Relaxed structures: MnCo2Si

In MnCo2Si, one Co atom in 16 was replaced by Li, Ge or Pd. All runs used one cell of 32 atoms, in which the atoms and the lattice relaxed.

Li substituting for Co in MnCo2Si (Fm-3m), 1 in 16, spin-polarized, relaxed in r2SCAN:
{"group": "F-43m", "cell": {"a": 11.168}, "sites": [["Co", "4b", 0, 0, 0.5], ["Co", "4c", 0.25, 0.25, 0.25], ["Co", "4d", 0.25, 0.25, 0.75], ["Co", "24f", 0, 0, 0.2511], ["Co", "24g", 0.0002, 0.25, 0.25], ["Li", "4a", 0, 0, 0], ["Mn", "16e", 0.1232, 0.1232, 0.1232], ["Mn", "16e", 0.1247, 0.1247, 0.6247], ["Si", "16e", 0.1253, 0.1253, 0.3747], ["Si", "16e", 0.1265, 0.1265, 0.8735]]}

Li substituting for Co in MnCo2Si (Fm-3m), 1 in 16, spin-polarized, relaxed in PBEsol:
{"group": "F-43m", "cell": {"a": 11.118}, "sites": [["Co", "4b", 0, 0, 0.5], ["Co", "4c", 0.25, 0.25, 0.25], ["Co", "4d", 0.25, 0.25, 0.75], ["Co", "24f", 0, 0, 0.2508], ["Co", "24g", 0.0003, 0.25, 0.25], ["Li", "4a", 0, 0, 0], ["Mn", "16e", 0.1233, 0.1233, 0.1233], ["Mn", "16e", 0.1247, 0.1247, 0.6247], ["Si", "16e", 0.1251, 0.1251, 0.3749], ["Si", "16e", 0.1262, 0.1262, 0.8738]]}

Ge substituting for Co in MnCo2Si (Fm-3m), 1 in 16, spin-polarized, relaxed in r2SCAN:
{"group": "F-43m", "cell": {"a": 11.25}, "sites": [["Co", "4b", 0, 0, 0.5], ["Co", "4c", 0.25, 0.25, 0.25], ["Co", "4d", 0.25, 0.25, 0.75], ["Co", "24f", 0, 0, 0.2482], ["Co", "24g", 0.0004, 0.25, 0.75], ["Ge", "4a", 0, 0, 0], ["Mn", "16e", 0.1235, 0.1235, 0.6235], ["Mn", "16e", 0.1261, 0.1261, 0.1261], ["Si", "16e", 0.125, 0.125, 0.375], ["Si", "16e", 0.1322, 0.1322, 0.8678]]}

Ge substituting for Co in MnCo2Si (Fm-3m), 1 in 16, spin-polarized, relaxed in PBEsol:
{"group": "F-43m", "cell": {"a": 11.2}, "sites": [["Co", "4b", 0, 0, 0.5], ["Co", "4c", 0.25, 0.25, 0.25], ["Co", "4d", 0.25, 0.25, 0.75], ["Co", "24f", 0, 0, 0.2485], ["Co", "24g", 0.0001, 0.25, 0.75], ["Ge", "4a", 0, 0, 0], ["Mn", "16e", 0.1236, 0.1236, 0.6236], ["Mn", "16e", 0.126, 0.126, 0.126], ["Si", "16e", 0.1248, 0.1248, 0.3752], ["Si", "16e", 0.1322, 0.1322, 0.8678]]}

Pd substituting for Co in MnCo2Si (Fm-3m), 1 in 16, spin-polarized, relaxed in r2SCAN:
{"group": "F-43m", "cell": {"a": 11.247}, "sites": [["Co", "4b", 0, 0, 0.5], ["Co", "4c", 0.25, 0.25, 0.25], ["Co", "4d", 0.25, 0.25, 0.75], ["Co", "24f", 0, 0, 0.2497], ["Co", "24g", 0.0006, 0.25, 0.75], ["Mn", "16e", 0.1244, 0.1244, 0.6244], ["Mn", "16e", 0.1289, 0.1289, 0.1289], ["Pd", "4a", 0, 0, 0], ["Si", "16e", 0.1242, 0.1242, 0.3758], ["Si", "16e", 0.1292, 0.1292, 0.8708]]}

Pd substituting for Co in MnCo2Si (Fm-3m), 1 in 16, spin-polarized, relaxed in PBEsol:
{"group": "F-43m", "cell": {"a": 11.195}, "sites": [["Co", "4b", 0, 0, 0.5], ["Co", "4c", 0.25, 0.25, 0.25], ["Co", "4d", 0.25, 0.25, 0.75], ["Co", "24f", 0, 0, 0.2497], ["Co", "24g", 0.0005, 0.25, 0.75], ["Mn", "16e", 0.1245, 0.1245, 0.6245], ["Mn", "16e", 0.1288, 0.1288, 0.1288], ["Pd", "4a", 0, 0, 0], ["Si", "16e", 0.1242, 0.1242, 0.3758], ["Si", "16e", 0.1291, 0.1291, 0.8709]]}
